Relaxed structures: ZrNbN2

Superlattices of ZrNbN2 and ZrNbC2 were built with (001) interfaces. Each has n planes of N and then n of C, and n was varied. Each stands free: its atoms and lattice relaxed, so the two kinds of layer share one in-plane lattice. The two pure crystals are given unstrained, in the same structure.

ZrNbCN (P4/mmm), 1 + 1 superlattice, relaxed in PBE:
{"group": "P4/mmm", "cell": {"a": 3.235, "c": 4.511}, "sites": [["C", "1a", 0, 0, 0], ["N", "1d", 0.5, 0.5, 0.5], ["Nb", "1b", 0, 0, 0.5], ["Zr", "1c", 0.5, 0.5, 0]]}

ZrNbCN (P4/mmm), 3 + 3 superlattice, relaxed in PBE:
{"group": "P4/mmm", "cell": {"a": 3.224, "c": 13.617}, "sites": [["C", "1c", 0.5, 0.5, 0], ["C", "2g", 0, 0, 0.1676], ["N", "1b", 0, 0, 0.5], ["N", "2h", 0.5, 0.5, 0.3347], ["Nb", "1a", 0, 0, 0], ["Nb", "2g", 0, 0, 0.3302], ["Zr", "1d", 0.5, 0.5, 0.5], ["Zr", "2h", 0.5, 0.5, 0.1685]]}

ZrNbCN (P4mm), 4 + 4 superlattice, relaxed in PBE:
{"group": "P4mm", "cell": {"a": 3.22, "c": 18.176}, "sites": [["C", "1a", 0, 0, 0.2511], ["C", "1a", 0, 0, 0.9978], ["C", "1b", 0.5, 0.5, 0.1239], ["C", "1b", 0.5, 0.5, 0.3762], ["N", "1a", 0, 0, 0.5016], ["N", "1a", 0, 0, 0.7505], ["N", "1b", 0.5, 0.5, 0.6261], ["N", "1b", 0.5, 0.5, 0.8735], ["Nb", "1a", 0, 0, 0.1239], ["Nb", "1a", 0, 0, 0.3732], ["Nb", "1a", 0, 0, 0.6266], ["Nb", "1a", 0, 0, 0.8766], ["Zr", "1b", 0.5, 0.5, 0.2495], ["Zr", "1b", 0.5, 0.5, 0.5025], ["Zr", "1b", 0.5, 0.5, 0.7489], ["Zr", "1b", 0.5, 0.5, 0.9982]]}
